Relaxed structures: NbWMo2S8

Biaxial strain was applied to NbWMo2S8 in the (010) plane. Positive strain is tensile. Indices refer to the conventional cell of the ordered crystal (Pmm2). On the hexagonal axes of the simpler crystal in which Nb and W aren't told apart, (010) is of the type {0001}. The atoms and the rest of the lattice relaxed, so that the only stress is the imposed one.

NbWMo2S8 (Pmm2), relaxed in r2SCAN+D3(BJ) (VASP):
{"group": "Pmm2", "cell": {"a": 3.21, "b": 12.202, "c": 5.569}, "sites": [["Mo", "1b", 0, 0.5, 0.8332], ["Mo", "1d", 0.5, 0.5, 0.3332], ["Nb", "1c", 0.5, 0, 0.6728], ["S", "2g", 0, 0.1299, 0.838], ["S", "2g", 0, 0.374, 0.1664], ["S", "2h", 0.5, 0.1262, 0.3289], ["S", "2h", 0.5, 0.374, 0.6664], ["W", "1a", 0, 0, 0.1614]]}

NbWMo2S8 (Pmm2), -1% biaxial strain in the (010) plane, relaxed in r2SCAN+D3(BJ) (VASP):
{"group": "Pmm2", "cell": {"a": 3.179, "b": 12.242, "c": 5.514}, "sites": [["Mo", "1b", 0, 0.5, 0.8333], ["Mo", "1d", 0.5, 0.5, 0.3333], ["Nb", "1c", 0.5, 0, 0.6729], ["S", "2g", 0, 0.1306, 0.8376], ["S", "2g", 0, 0.3735, 0.1665], ["S", "2h", 0.5, 0.1267, 0.3292], ["S", "2h", 0.5, 0.3736, 0.6665], ["W", "1a", 0, 0, 0.1607]]}

NbWMo2S8 (Pmm2), -1% biaxial strain in the (010) plane, relaxed in PBE+D3(BJ) (VASP):
{"group": "Pmm2", "cell": {"a": 3.157, "b": 11.978, "c": 5.475}, "sites": [["Mo", "1b", 0, 0.5, 0.8334], ["Mo", "1d", 0.5, 0.5, 0.3334], ["Nb", "1c", 0.5, 0, 0.6707], ["S", "2g", 0, 0.1343, 0.8374], ["S", "2g", 0, 0.3698, 0.1666], ["S", "2h", 0.5, 0.1312, 0.3293], ["S", "2h", 0.5, 0.3698, 0.6667], ["W", "1a", 0, 0, 0.1626]]}

NbWMo2S8 (Pmm2), -2% biaxial strain in the (010) plane, relaxed in r2SCAN+D3(BJ) (VASP):
{"group": "Pmm2", "cell": {"a": 3.146, "b": 12.284, "c": 5.459}, "sites": [["Mo", "1b", 0, 0.5, 0.8334], ["Mo", "1d", 0.5, 0.5, 0.3333], ["Nb", "1c", 0.5, 0, 0.6729], ["S", "2g", 0, 0.1312, 0.8373], ["S", "2g", 0, 0.3731, 0.1666], ["S", "2h", 0.5, 0.1271, 0.3295], ["S", "2h", 0.5, 0.3731, 0.6666], ["W", "1a", 0, 0, 0.1603]]}

NbWMo2S8 (Pmm2), -2% biaxial strain in the (010) plane, relaxed in PBE+D3(BJ) (VASP):
{"group": "Pmm2", "cell": {"a": 3.125, "b": 12.014, "c": 5.42}, "sites": [["Mo", "1b", 0, 0.5, 0.8336], ["Mo", "1d", 0.5, 0.5, 0.3336], ["Nb", "1c", 0.5, 0, 0.6704], ["S", "2g", 0, 0.1349, 0.8369], ["S", "2g", 0, 0.3693, 0.1668], ["S", "2h", 0.5, 0.1318, 0.3293], ["S", "2h", 0.5, 0.3693, 0.6669], ["W", "1a", 0, 0, 0.1624]]}

NbWMo2S8 (Pmm2), -3% biaxial strain in the (010) plane, relaxed in r2SCAN+D3(BJ) (VASP):
{"group": "Pmm2", "cell": {"a": 3.114, "b": 12.324, "c": 5.403}, "sites": [["Mo", "1b", 0, 0.5, 0.8335], ["Mo", "1d", 0.5, 0.5, 0.3335], ["Nb", "1c", 0.5, 0, 0.6726], ["S", "2g", 0, 0.1317, 0.837], ["S", "2g", 0, 0.3726, 0.1667], ["S", "2h", 0.5, 0.1277, 0.3297], ["S", "2h", 0.5, 0.3726, 0.6667], ["W", "1a", 0, 0, 0.1604]]}

NbWMo2S8 (Pmm2), -3% biaxial strain in the (010) plane, relaxed in PBE+D3(BJ) (VASP):
{"group": "Pmm2", "cell": {"a": 3.093, "b": 12.053, "c": 5.365}, "sites": [["Mo", "1b", 0, 0.5, 0.8338], ["Mo", "1d", 0.5, 0.5, 0.3338], ["Nb", "1c", 0.5, 0, 0.67], ["S", "2g", 0, 0.1354, 0.8365], ["S", "2g", 0, 0.3688, 0.167], ["S", "2h", 0.5, 0.1323, 0.3293], ["S", "2h", 0.5, 0.3688, 0.6671], ["W", "1a", 0, 0, 0.1623]]}

NbWMo2S8 (Pmm2), -3% biaxial strain in the (010) plane, other dimensions held, relaxed in r2SCAN+D3(BJ) (VASP):
{"group": "Pmm2", "cell": {"a": 3.114, "b": 12.197, "c": 5.403}, "sites": [["Mo", "1b", 0, 0.5, 0.8336], ["Mo", "1d", 0.5, 0.5, 0.3335], ["Nb", "1c", 0.5, 0, 0.6724], ["S", "2g", 0, 0.133, 0.8369], ["S", "2g", 0, 0.3715, 0.1668], ["S", "2h", 0.5, 0.1289, 0.3296], ["S", "2h", 0.5, 0.3715, 0.6668], ["W", "1a", 0, 0, 0.1604]]}

NbWMo2S8 (Pmm2), -3% biaxial strain in the (010) plane, other dimensions held, relaxed in PBE+D3(BJ) (VASP):
{"group": "Pmm2", "cell": {"a": 3.093, "b": 11.941, "c": 5.365}, "sites": [["Mo", "1b", 0, 0.5, 0.8338], ["Mo", "1d", 0.5, 0.5, 0.3338], ["Nb", "1c", 0.5, 0, 0.67], ["S", "2g", 0, 0.1365, 0.8365], ["S", "2g", 0, 0.3677, 0.167], ["S", "2h", 0.5, 0.1334, 0.3294], ["S", "2h", 0.5, 0.3677, 0.6671], ["W", "1a", 0, 0, 0.1624]]}
